MgNi4Sb2 (R-3m)

This crystal was built from CaNi4Sb2 (R-3m) by replacing Ca by Mg.

The geometry is from PBEsol (our DFT code, 420 eV cutoff) under symmetry constraints. Single-point runs followed with MS1 (VASP). Values from the hybrid HSE06 (our DFT code) and the machine-learned potential MACE-MPA-0 follow a separate relaxation.

Computing times, on virtual CPUs of a shared AMD EPYC server
Method | k-points | One run
PBEsol (our DFT code) | 10×10×10 | 68 s on 1 CPU
MS1 (VASP) | 10×10×10 | not given
r2SCAN (VASP) | 10×10×10 | not given
HSE06 (our DFT code) | 8×8×8 | 49 s on 8 CPUs
MACE-MPA-0 | n/a | under 1 s on 1 CPU
PBEsol+DMFT (w2dynamics) | 10×10×10 | not given
One run is the wall time to compute the 7-atom cell from scratch, at fixed geometry with those k-points, plus any analysis of its bands, orbitals and charges, which differs between methods. DMFT's k-points and times are for primitive cells, which can have fewer atoms, and one run covers its bands and all the iterations of its loop.

A machine-learned potential finds that this structure, once disturbed, distorts and gains at least 93 meV per atom. The properties listed below are for a state with no moment on Ni. HSE06 tends to make a metal's bands too wide and its moments too large, so a GGA is often nearer to measurement. MS1 is a meta-GGA “made simple”, with one fitted parameter. The density of states is a broadened average over interpolated bands, and can be 20% or more from the value at the Fermi level itself.

Formation energy (eV/atom): PBEsol gives −0.131, HSE06 gives −0.152, MACE-MPA-0 gives −0.118
Volume per atom (Å³): PBEsol gives 15.77, HSE06 gives 15.59, MACE-MPA-0 gives 15.95
Density of states at E_F (states/eV per atom): PBEsol gives 0.65, HSE06 gives 0.46, MS1 gives 0.58

It has no band gap in PBEsol, and the states at the Fermi level are mainly Ni d. It has none in HSE06 either. The hybrid HISS in our DFT code has no result, as it relaxes the crystal to another structure. Dynamical mean-field theory (PBEsol+DMFT in w2dynamics; U = 8.5 eV and J = 0.93 eV on Ni d; a static U of 2 eV on Sb p) describes the paramagnet at 600 K. Such results depend on U and J, and some true Mott insulators stay metals. The paramagnet is a Fermi liquid. It has a mass enhancement of 1.5 and no large unscreened d moment.

At 0 K, MACE-MPA-0 finds it unstable against strain.

The crystal is trigonal (R-3m). Its primitive cell in JSON:
{"lattice_angstrom": [[4.079, 0.0, 0.0], [-2.0395, -3.5325, 0.0], [0.0, 2.355, -7.6625]], "species": ["Mg", "Ni", "Ni", "Ni", "Ni", "Sb", "Sb"], "fractional": [[0.0, 0.0, 0.0], [0.8554, 0.7108, 0.5661], [0.1446, 0.2892, 0.4339], [0.5509, 0.1018, 0.6527], [0.4491, 0.8982, 0.3473], [0.7456, 0.4912, 0.2368], [0.2544, 0.5088, 0.7632]]}